Relaxed structures: CuSbF6

In CuSbF6, one Cu atom in 6 was replaced by Ni or Zn. All runs used one cell of 48 atoms, in which the atoms and the lattice relaxed.

CuSbF6 (P-31c), relaxed in r2SCAN:
{"group": "P-31c", "cell": {"a": 5.157, "c": 9.753}, "sites": [["Cu", "2c", "1/3", "2/3", 0.25], ["F", "12i", 0.0342, 0.3203, 0.3841], ["Sb", "2b", 0, 0, 0]]}

CuSbF6 (P-31c), relaxed in PBEsol:
{"group": "P-31c", "cell": {"a": 5.23, "c": 9.694}, "sites": [["Cu", "2d", "1/3", "2/3", 0.75], ["F", "12i", 0.049, 0.3273, 0.6181], ["Sb", "2b", 0, 0, 0]]}

Ni substituting for Cu in CuSbF6 (P-31c), 1 in 6, spin-polarized, relaxed in r2SCAN:
{"group": "R32", "cell": {"a": 8.887, "c": 29.065}, "sites": [["Cu", "6c", 0, 0, 0.3341], ["Cu", "9e", 0, 0.6693, 0.5], ["F", "18f", 0.0791, 0.2145, 0.2904], ["F", "18f", 0.0807, 0.5394, 0.4543], ["F", "18f", 0.0848, 0.5339, 0.1221], ["F", "18f", 0.088, 0.2083, 0.9577], ["F", "18f", 0.0905, 0.5419, 0.7889], ["F", "18f", 0.0921, 0.2193, 0.623], ["Ni", "3a", 0, 0, 0], ["Sb", "18f", 0.0007, 0.3296, 0.0828]]}

Ni substituting for Cu in CuSbF6 (P-31c), 1 in 6, spin-polarized, relaxed in PBEsol:
{"group": "R32", "cell": {"a": 8.998, "c": 28.956}, "sites": [["Cu", "6c", 0, 0, 0.3339], ["Cu", "9e", 0, 0.6689, 0.5], ["F", "18f", 0.0743, 0.2084, 0.2905], ["F", "18f", 0.0754, 0.5381, 0.4554], ["F", "18f", 0.0788, 0.5341, 0.1226], ["F", "18f", 0.0828, 0.5408, 0.7896], ["F", "18f", 0.0841, 0.2052, 0.9576], ["F", "18f", 0.0842, 0.2123, 0.6235], ["Ni", "3a", 0, 0, 0], ["Sb", "18f", 0.0003, 0.3299, 0.0829]]}

Zn substituting for Cu in CuSbF6 (P-31c), 1 in 6, relaxed in r2SCAN:
{"group": "R32", "cell": {"a": 8.926, "c": 29.13}, "sites": [["Cu", "6c", 0, 0, 0.3336], ["Cu", "9e", 0, 0.6672, 0.5], ["F", "18f", 0.0794, 0.2143, 0.29], ["F", "18f", 0.0796, 0.5371, 0.4545], ["F", "18f", 0.083, 0.2083, 0.9573], ["F", "18f", 0.0843, 0.5357, 0.1224], ["F", "18f", 0.0874, 0.5403, 0.7888], ["F", "18f", 0.0891, 0.2165, 0.6228], ["Sb", "18f", 0.0007, 0.3361, 0.7498], ["Zn", "3a", 0, 0, 0]]}

Zn substituting for Cu in CuSbF6 (P-31c), 1 in 6, relaxed in PBEsol:
{"group": "R32", "cell": {"a": 9.046, "c": 29.024}, "sites": [["Cu", "6c", 0, 0, 0.3333], ["Cu", "9e", 0, 0.6666, 0.5], ["F", "18f", 0.0737, 0.5357, 0.4555], ["F", "18f", 0.0738, 0.2077, 0.2902], ["F", "18f", 0.078, 0.5363, 0.123], ["F", "18f", 0.0787, 0.2052, 0.9573], ["F", "18f", 0.0796, 0.5392, 0.7894], ["F", "18f", 0.0808, 0.2094, 0.6234], ["Sb", "18f", 0.0002, 0.3353, 0.25], ["Zn", "3a", 0, 0, 0]]}
